Relaxed structures: KMgTlF4

In KMgTlF4, every K atom was replaced by Li, Na or Rb. Each began in the structure of KMgTlF4, and the atoms and the lattice relaxed within its symmetry.

KMgTlF4 (I4mm), relaxed in PBEsol (our DFT code):
{"group": "I4mm", "cell": {"a": 4.003, "c": 13.526}, "sites": [["F", "2a", 0, 0, 0.2045], ["F", "2a", 0, 0, 0.5006], ["F", "4b", 0, 0.5, 0.3555], ["K", "2a", 0, 0, 0.0002], ["Mg", "2a", 0, 0, 0.3535], ["Tl", "2a", 0, 0, 0.7016]]}

KMgTlF4 (I4mm), relaxed in LDA (Quantum ESPRESSO):
{"group": "I4mm", "cell": {"a": 3.913, "c": 13.183}, "sites": [["F", "2a", 0, 0, 0.2028], ["F", "2a", 0, 0, 0.5021], ["F", "4b", 0, 0.5, 0.3563], ["K", "2a", 0, 0, 0.0003], ["Mg", "2a", 0, 0, 0.3534], ["Tl", "2a", 0, 0, 0.7003]]}

KMgTlF4 (I4mm), relaxed in mBEEF (VASP):
{"group": "I4mm", "cell": {"a": 4.026, "c": 13.803}, "sites": [["F", "2a", 0, 0, 0.2083], ["F", "2a", 0, 0, 0.4978], ["F", "4b", 0, 0.5, 0.3554], ["K", "2a", 0, 0, 0.9999], ["Mg", "2a", 0, 0, 0.3541], ["Tl", "2a", 0, 0, 0.7005]]}

KMgTlF4 (I4mm), relaxed in optB88-vdW (SIESTA):
{"group": "I4mm", "cell": {"a": 4.049, "c": 13.695}, "sites": [["F", "2a", 0, 0, 0.2041], ["F", "2a", 0, 0, 0.501], ["F", "4b", 0, 0.5, 0.356], ["K", "2a", 0, 0, 0.0001], ["Mg", "2a", 0, 0, 0.3536], ["Tl", "2a", 0, 0, 0.7006]]}

LiMgTlF4 (I4mm), unstable to distortion according to a learned potential, relaxed in PBEsol (our DFT code):
{"group": "I4mm", "cell": {"a": 3.912, "c": 13.969}, "sites": [["F", "2a", 0, 0, 0.2268], ["F", "2a", 0, 0, 0.5088], ["F", "4b", 0, 0.5, 0.3785], ["Li", "2a", 0, 0, 0.931], ["Mg", "2a", 0, 0, 0.3668], ["Tl", "2a", 0, 0, 0.681]]}

LiMgTlF4 (I4mm), unstable to distortion according to a learned potential, relaxed in LDA (Quantum ESPRESSO):
{"group": "I4mm", "cell": {"a": 3.829, "c": 13.584}, "sites": [["F", "2a", 0, 0, 0.2236], ["F", "2a", 0, 0, 0.5092], ["F", "4b", 0, 0.5, 0.3783], ["Li", "2a", 0, 0, 0.9335], ["Mg", "2a", 0, 0, 0.3655], ["Tl", "2a", 0, 0, 0.6831]]}

LiMgTlF4 (I4mm), unstable to distortion according to a learned potential, relaxed in mBEEF (VASP):
{"group": "I4mm", "cell": {"a": 3.906, "c": 14.429}, "sites": [["F", "2a", 0, 0, 0.2345], ["F", "2a", 0, 0, 0.5062], ["F", "4b", 0, 0.5, 0.3801], ["Li", "2a", 0, 0, 0.926], ["Mg", "2a", 0, 0, 0.3694], ["Tl", "2a", 0, 0, 0.6751]]}

LiMgTlF4 (I4mm), unstable to distortion according to a learned potential, relaxed in optB88-vdW (SIESTA):
{"group": "I4mm", "cell": {"a": 3.947, "c": 14.185}, "sites": [["F", "2a", 0, 0, 0.2247], ["F", "2a", 0, 0, 0.5063], ["F", "4b", 0, 0.5, 0.3762], ["Li", "2a", 0, 0, 0.9405], ["Mg", "2a", 0, 0, 0.3645], ["Tl", "2a", 0, 0, 0.6829]]}

NaMgTlF4 (I4mm), unstable to distortion according to a learned potential, relaxed in PBEsol (our DFT code):
{"group": "I4mm", "cell": {"a": 3.943, "c": 13.424}, "sites": [["F", "2a", 0, 0, 0.2075], ["F", "2a", 0, 0, 0.5057], ["F", "4b", 0, 0.5, 0.366], ["Mg", "2a", 0, 0, 0.3567], ["Na", "2a", 0, 0, 0.976], ["Tl", "2a", 0, 0, 0.6934]]}

NaMgTlF4 (I4mm), unstable to distortion according to a learned potential, relaxed in LDA (Quantum ESPRESSO):
{"group": "I4mm", "cell": {"a": 3.864, "c": 12.968}, "sites": [["F", "2a", 0, 0, 0.2025], ["F", "2a", 0, 0, 0.5065], ["F", "4b", 0, 0.5, 0.3661], ["Mg", "2a", 0, 0, 0.3554], ["Na", "2a", 0, 0, 0.98], ["Tl", "2a", 0, 0, 0.6948]]}

NaMgTlF4 (I4mm), unstable to distortion according to a learned potential, relaxed in mBEEF (VASP):
{"group": "I4mm", "cell": {"a": 3.93, "c": 14.178}, "sites": [["F", "2a", 0, 0, 0.2214], ["F", "2a", 0, 0, 0.5027], ["F", "4b", 0, 0.5, 0.3695], ["Mg", "2a", 0, 0, 0.3608], ["Na", "2a", 0, 0, 0.962], ["Tl", "2a", 0, 0, 0.6855]]}

NaMgTlF4 (I4mm), unstable to distortion according to a learned potential, relaxed in optB88-vdW (SIESTA):
{"group": "I4mm", "cell": {"a": 3.988, "c": 13.587}, "sites": [["F", "2a", 0, 0, 0.2065], ["F", "2a", 0, 0, 0.5049], ["F", "4b", 0, 0.5, 0.3653], ["Mg", "2a", 0, 0, 0.3565], ["Na", "2a", 0, 0, 0.9782], ["Tl", "2a", 0, 0, 0.6946]]}

RbMgTlF4 (I4mm), relaxed in PBEsol (our DFT code):
{"group": "I4mm", "cell": {"a": 4.035, "c": 13.931}, "sites": [["F", "2a", 0, 0, 0.209], ["F", "2a", 0, 0, 0.4948], ["F", "4b", 0, 0.5, 0.3513], ["Mg", "2a", 0, 0, 0.3526], ["Rb", "2a", 0, 0, 0.0051], ["Tl", "2a", 0, 0, 0.7072]]}

RbMgTlF4 (I4mm), relaxed in LDA (Quantum ESPRESSO):
{"group": "I4mm", "cell": {"a": 3.947, "c": 13.539}, "sites": [["F", "2a", 0, 0, 0.2074], ["F", "2a", 0, 0, 0.4973], ["F", "4b", 0, 0.5, 0.3521], ["Mg", "2a", 0, 0, 0.3529], ["Rb", "2a", 0, 0, 0.0051], ["Tl", "2a", 0, 0, 0.7045]]}

RbMgTlF4 (I4mm), relaxed in mBEEF (VASP):
{"group": "I4mm", "cell": {"a": 4.068, "c": 14.263}, "sites": [["F", "2a", 0, 0, 0.2127], ["F", "2a", 0, 0, 0.4909], ["F", "4b", 0, 0.5, 0.351], ["Mg", "2a", 0, 0, 0.3527], ["Rb", "2a", 0, 0, 0.0055], ["Tl", "2a", 0, 0, 0.7076]]}

RbMgTlF4 (I4mm), relaxed in optB88-vdW (SIESTA):
{"group": "I4mm", "cell": {"a": 4.091, "c": 14.026}, "sites": [["F", "2a", 0, 0, 0.2082], ["F", "2a", 0, 0, 0.4966], ["F", "4b", 0, 0.5, 0.3523], ["Mg", "2a", 0, 0, 0.3531], ["Rb", "2a", 0, 0, 0.0044], ["Tl", "2a", 0, 0, 0.7046]]}

RbMgTlF4 (I4mm), held on the lattice of KMgTlF4, relaxed in r2SCAN (our DFT code):
{"group": "I4mm", "cell": {"a": 3.995, "c": 13.627}, "sites": [["F", "2a", 0, 0, 0.2083], ["F", "2a", 0, 0, 0.4967], ["F", "4b", 0, 0.5, 0.3519], ["Mg", "2a", 0, 0, 0.353], ["Rb", "2a", 0, 0, 0.006], ["Tl", "2a", 0, 0, 0.7035]]}

RbMgTlF4 (I4mm), held on the lattice of KMgTlF4, relaxed in PBEsol (our DFT code):
{"group": "I4mm", "cell": {"a": 4.003, "c": 13.526}, "sites": [["F", "2a", 0, 0, 0.2063], ["F", "2a", 0, 0, 0.4987], ["F", "4b", 0, 0.5, 0.3523], ["Mg", "2a", 0, 0, 0.3528], ["Rb", "2a", 0, 0, 0.0051], ["Tl", "2a", 0, 0, 0.7039]]}

RbMgTlF4 (I4mm), held on the lattice of KMgTlF4, relaxed in LDA (Quantum ESPRESSO):
{"group": "I4mm", "cell": {"a": 3.913, "c": 13.183}, "sites": [["F", "2a", 0, 0, 0.2053], ["F", "2a", 0, 0, 0.5002], ["F", "4b", 0, 0.5, 0.3529], ["Mg", "2a", 0, 0, 0.353], ["Rb", "2a", 0, 0, 0.005], ["Tl", "2a", 0, 0, 0.7022]]}

RbMgTlF4 (I4mm), held on the lattice of KMgTlF4, relaxed in mBEEF (VASP):
{"group": "I4mm", "cell": {"a": 4.025, "c": 13.804}, "sites": [["F", "2a", 0, 0, 0.2095], ["F", "2a", 0, 0, 0.4951], ["F", "4b", 0, 0.5, 0.3519], ["Mg", "2a", 0, 0, 0.353], ["Rb", "2a", 0, 0, 0.0061], ["Tl", "2a", 0, 0, 0.7039]]}

RbMgTlF4 (I4mm), held on the lattice of KMgTlF4, relaxed in optB88-vdW (SIESTA):
{"group": "I4mm", "cell": {"a": 4.049, "c": 13.694}, "sites": [["F", "2a", 0, 0, 0.2062], ["F", "2a", 0, 0, 0.4991], ["F", "4b", 0, 0.5, 0.3529], ["Mg", "2a", 0, 0, 0.353], ["Rb", "2a", 0, 0, 0.0047], ["Tl", "2a", 0, 0, 0.7027]]}
